Relaxed structures: TaNb2BiO10

One point defect at a time was put into TaNb2BiO10: O vacancy (site 2 of 6); O vacancy (site 3 of 6); Ta-on-Nb antisite (site 2 of 2). The perfect cell has 28 atoms. Its lattice was held, and the atoms relaxed.

TaNb2BiO10 (Amm2), relaxed in PBE:
{"group": "Amm2", "cell": {"a": 7.253, "b": 7.248, "c": 9.64}, "sites": [["Bi", "2b", 0.5, 0, 0.2957], ["Nb", "2a", 0, 0, 0.1993], ["Nb", "2a", 0, 0, 0.8014], ["O", "2a", 0, 0, 0.9978], ["O", "2b", 0.5, 0, 0.5104], ["O", "4c", 0.221, 0, 0.7032], ["O", "4c", 0.2742, 0, 0.1735], ["O", "4d", 0, 0.2173, 0.302], ["O", "4e", 0.5, 0.2114, 0.8165], ["Ta", "2b", 0.5, 0, 0.705]]}

A neutral O vacancy (site 2 of 6) in TaNb2BiO10 (Amm2), 28-atom cell, relaxed in PBE:
27
Lattice="0 -7.2476 0 7.2527 0 0 0 0 9.6397" pbc="T T T"
O 3.625 -3.624 0.097
O 7.213 0 0.053
O 5.701 -3.624 1.839
O 2.409 0 1.844
Nb 0.591 0 1.859
O 1.6 -3.624 1.951
Ta 3.631 -3.624 2.017
O 7.225 -5.728 2.731
O 7.225 -1.519 2.731
Nb 7.232 -3.624 2.842
Bi 4.26 0 3.024
O 3.72 -5.111 3.077
O 3.72 -2.136 3.077
O 7.149 -3.624 4.741
O 3.451 0 4.954
O 5.154 -3.624 6.483
O 1.858 -3.624 6.558
Nb 7.139 -3.624 6.713
O 1.457 0 6.807
Ta 3.515 0 6.81
O 5.534 0 6.78
O 7.107 -5.204 7.719
Bi 3.536 -3.624 7.702
O 7.107 -2.043 7.719
Nb 7.134 0 7.747
O 3.496 -5.715 7.884
O 3.496 -1.533 7.884

A neutral O vacancy (site 3 of 6) in TaNb2BiO10 (Amm2), 28-atom cell, relaxed in PBE:
27
Lattice="0 -7.2476 0 7.2527 0 0 0 0 9.6397" pbc="T T T"
O 0.093 -7.167 0.023
O 3.685 -3.554 0.066
O 4.9 -7.209 1.817
Nb 6.718 -7.203 1.829
O 1.611 -3.594 1.804
O 5.71 -3.589 1.916
Ta 3.679 -3.582 1.986
O 0.084 -5.691 2.705
O 0.09 -1.483 2.694
Nb 0.079 -3.579 2.807
Bi 3.05 -7.206 2.998
O 3.592 -5.072 3.045
O 3.588 -2.098 3.049
O 0.162 -3.61 4.704
O 3.863 -7.208 4.926
O 2.157 -3.484 6.453
O 5.458 -3.483 6.534
Nb 0.173 -3.576 6.675
O 1.779 -7.165 6.753
Ta 3.794 -7.163 6.782
O 5.855 -7.17 6.783
Nb 0.177 -7.244 7.719
O 0.205 -5.122 7.664
Bi 3.774 -3.514 7.672
O 0.208 -1.967 7.714
O 3.82 -5.606 7.816
O 3.814 -1.426 7.892

A neutral Ta-on-Nb antisite (site 2 of 2) in TaNb2BiO10 (Amm2), 28-atom cell, relaxed in PBE:
28
Lattice="0 -7.2476 0 7.2527 0 0 0 0 9.6397" pbc="T T T"
O 3.626 -3.624 0.103
O 1.988 0 1.676
O 5.265 0 1.676
Nb 0 0 1.921
O 1.602 -3.624 1.957
Ta 3.626 -3.624 1.978
O 5.651 -3.624 1.957
O 0 -5.671 2.911
Nb 0 -3.624 2.903
O 0 -1.577 2.911
Bi 3.626 0 2.853
O 3.626 -5.156 3.053
O 3.626 -2.092 3.053
O 0 -3.624 4.801
O 3.626 0 4.918
O 1.984 -3.624 6.501
O 5.268 -3.624 6.501
Nb 0 -3.624 6.736
O 1.613 0 6.774
Ta 3.626 0 6.795
O 5.64 0 6.774
O 0 -5.21 7.721
Bi 3.626 -3.624 7.674
O 0 -2.037 7.721
Ta 0 0 7.723
O 3.626 -5.712 7.873
O 3.626 -1.535 7.873
O 0 0 9.621
